Relaxed structures: VO2

Films of VO2 with (001) faces were cut to different thicknesses. Each has the bulk's composition, and bare surfaces. The in-plane lattice was held at the bulk's, and all atoms relaxed.

The (001) surface of VO2 (P42/mnm), 4.3 Å film, spin-polarized, relaxed in PBE (GPAW):
9
Lattice="4.6009 0 0 0 4.6009 0 0 0 15.8432" pbc="T T F"
O 3.57 1.031 6.539
O 1.031 3.57 6.539
V 2.3 2.3 6.736
V 0 0 7.922
O 1.312 1.312 7.922
O 3.289 3.289 7.922
V 2.3 2.3 9.107
O 3.57 1.031 9.305
O 1.031 3.57 9.305

The (001) surface of VO2 (P42/mnm), 5.7 Å film, spin-polarized, relaxed in PBE (GPAW):
12
Lattice="4.6009 0 0 0 4.6009 0 0 0 17.2649" pbc="T T F"
O 3.575 1.026 6.386
O 1.026 3.575 6.386
V 2.3 2.3 6.859
V 0 0 7.483
O 1.351 1.351 7.981
O 3.25 3.25 7.981
O 3.651 0.95 9.284
O 0.95 3.651 9.284
V 2.3 2.3 9.781
V 0 0 10.406
O 1.274 1.274 10.879
O 3.327 3.327 10.879

The (001) surface of VO2 (P42/mnm), 7.1 Å film, spin-polarized, relaxed in PBE (GPAW):
15
Lattice="4.6009 0 0 0 4.6009 0 0 0 18.6865" pbc="T T F"
O 3.566 1.035 6.501
O 1.035 3.566 6.501
V 2.3 2.3 6.836
V 0 0 7.748
O 1.334 1.334 7.964
O 3.267 3.267 7.964
O 3.693 0.908 9.343
V 2.3 2.3 9.343
O 0.908 3.693 9.343
O 1.334 1.334 10.722
O 3.267 3.267 10.722
V 0 0 10.938
V 2.3 2.3 11.851
O 3.566 1.035 12.186
O 1.035 3.566 12.186
